Relaxed structures: ZrTiO4

Films of ZrTiO4 were cut with (001) or (100) faces. Each has the bulk's composition, and bare surfaces. Indices refer to the conventional cell of the ordered crystal (P21). The in-plane lattice was held at the bulk's, and all atoms relaxed.

ZrTiO4 (P21), relaxed in PBE+U (SIESTA):
{"group": "P2_1", "cell": {"a": 5.047, "b": 5.115, "c": 5.222, "beta": 99.17}, "sites": [["O", "2a", 0.0588, 0.3192, 0.0863], ["O", "2a", 0.0853, 0.1515, 0.6024], ["O", "2a", 0.4436, 0.7667, 0.2172], ["O", "2a", 0.4504, 0.7492, 0.737], ["Ti", "2a", 0.2709, 0.0507, 0.9595], ["Zr", "2a", 0.2808, 0.4628, 0.4601]]}

The (001) surface of ZrTiO4 (P21), 10.3 Å film, relaxed in PBE (GPAW):
24
Lattice="5.0215 0 0 0 5.0827 0 0 0 22.8797" pbc="T T F"
O 0.024 4.57 6.732
Zr 1.885 0.103 6.932
O 3.239 1.407 7.592
O 2.807 3.793 7.845
O 1.014 0.916 8.52
Ti 4.472 4.764 8.616
Ti 2.345 2.271 9.104
O 0.589 3.434 9.268
O 3.826 1.106 9.994
O 3.304 3.73 10.244
O 1.623 1.725 10.926
Zr 4.867 2.676 11.226
Zr 2.704 0.134 11.654
O 0.926 4.267 11.953
O 4.267 1.189 12.635
O 3.745 3.648 12.886
O 1.96 0.893 13.612
Ti 0.204 4.812 13.776
Ti 3.099 2.222 14.263
O 1.536 3.457 14.359
O 4.764 1.252 15.035
O 4.332 3.949 15.288
Zr 0.664 2.645 15.948
O 2.526 2.029 16.147

The (001) surface of ZrTiO4 (P21), 10.3 Å film, relaxed in PBE+U (SIESTA):
24
Lattice="5.0466 0 0 0 5.1148 0 0 0 22.8797" pbc="T T F"
O 0.022 4.61 6.695
Zr 1.894 0.076 6.91
O 3.292 1.331 7.635
O 2.824 3.748 7.767
O 1.037 0.873 8.542
Ti 4.461 4.839 8.59
Ti 2.32 2.313 9.127
O 0.588 3.42 9.248
O 3.856 1.147 10.037
O 3.322 3.808 10.19
O 1.652 1.804 10.965
Zr 4.883 2.721 11.208
Zr 2.726 0.164 11.672
O 0.911 4.361 11.915
O 4.287 1.25 12.69
O 3.753 3.704 12.842
O 1.975 0.863 13.632
Ti 0.242 4.87 13.752
Ti 3.148 2.282 14.29
O 1.526 3.43 14.338
O 4.785 1.191 15.113
O 4.317 3.888 15.244
Zr 0.669 2.633 15.97
O 2.54 2.053 16.184

The (100) surface of ZrTiO4 (P21), 9.9 Å film, relaxed in PBE (GPAW):
24
Lattice="5.0827 0 0 0 5.2071 0 0 0 22.3647" pbc="T T F"
O 3.709 4.552 6.58
O 4.184 1.879 6.662
Zr 2.895 2.999 7.621
Ti 4.645 0.388 7.696
O 1.28 1.769 8.377
O 1.183 4.466 8.352
O 3.694 1.55 9.073
O 3.791 4.215 9.051
Ti 2.188 0.398 9.788
Zr 0.257 2.977 9.793
O 1.722 3.941 10.779
O 0.95 1.239 10.852
O 3.491 0.4 11.513
O 4.263 2.906 11.586
Ti 4.729 1.241 12.577
Zr 2.798 3.87 12.572
O 1.153 0.09 13.292
O 1.249 2.632 13.313
O 3.724 2.38 14.013
O 3.821 5.078 13.988
Ti 2.103 1.252 14.669
Zr 0.353 3.848 14.744
O 1.643 4.967 15.703
O 1.168 2.295 15.785

The (100) surface of ZrTiO4 (P21), 9.9 Å film, relaxed in PBE+U (SIESTA):
24
Lattice="5.1148 0 0 0 5.2214 0 0 0 22.3647" pbc="T T F"
O 4.225 1.919 6.631
O 3.712 4.593 6.561
Zr 2.906 3.033 7.594
Ti 4.692 0.424 7.676
O 1.191 4.462 8.337
O 1.287 1.759 8.36
O 3.811 4.261 9.049
O 3.722 1.588 9.059
Ti 2.231 0.384 9.807
Zr 0.252 2.989 9.775
O 0.918 1.235 10.848
O 1.743 3.933 10.778
O 3.475 0.409 11.517
O 4.301 2.933 11.587
Ti 4.788 1.26 12.557
Zr 2.81 3.877 12.59
O 1.165 0.056 13.306
O 1.253 2.605 13.316
O 3.748 2.403 14.027
O 3.844 5.106 14.005
Ti 2.134 1.22 14.688
Zr 0.348 3.833 14.77
O 1.668 4.946 15.734
O 1.154 2.272 15.804
